Computed properties of FeNiPd3Au (Pmma)

This crystal was derived from Fe2Pd3Au (Cmmm) by making a 2 + 2 superlattice of Fe and Ni (100) planes ({110} on the underlying tetragonal axes).

The geometry is from PBEsol (VASP, 450 eV cutoff) under symmetry constraints. Values from the machine-learned potential PET-OMat-S follow a separate relaxation.

Computing times, on virtual CPUs of a shared Intel Xeon server
Method | k-points | One run
PBEsol (VASP) | 8×4×3 | 4.5 min on 16 CPUs
PET-OMat-S | n/a | under 1 s on 1 CPU
One run is the wall time to compute the 24-atom cell from scratch, at fixed geometry with those k-points, plus any analysis of its bands, orbitals and charges, which differs between methods.

The density of states is a broadened average over interpolated bands, and can be 20% or more from the value at the Fermi level itself. Bulk FeNiPd3Au (2 + 2 superlattice) was computed with parallel spins. At its relaxed geometry under PBEsol, one antiparallel start ends about 35 meV per magnetic atom higher, and no other order was tried.

Property | PBEsol | PET-OMat-S
Formation energy (eV/atom) | −0.028 | −0.051
Spin moment per atom (μB) | 0.77 | n/a
Volume per atom (Å³) | 13.89 | 14.59
Bulk modulus (GPa) | n/a | 145
Density of states within 0.4 eV of E_F (states/eV per atom) | 0.99 | n/a

It has no band gap in PBEsol, and the states at the Fermi level are mainly Pd d and Ni d.

At 0 K, PET-OMat-S finds no imaginary vibration in a supercell of 48 atoms.

data_FeNiPd3Au
_symmetry_space_group_name_H-M 'Pmma'
_symmetry_Int_Tables_number 51
_cell_length_a 11.468
_cell_length_b 3.787
_cell_length_c 7.678
_cell_angle_alpha 90
_cell_angle_beta 90
_cell_angle_gamma 90
loop_
_atom_site_label
_atom_site_fract_x
_atom_site_fract_y
_atom_site_fract_z
Ni1 0.5769 0 0.1263
Fe1 0.075 0 0.3717
Pd1 0.75 0.5 0.1255
Pd2 0.25 0.5 0.3742
Pd3 0.0783 0.5 0.1251
Pd4 0.0789 0.5 0.6244
Au1 0.25 0 0.123
Au2 0.25 0 0.6253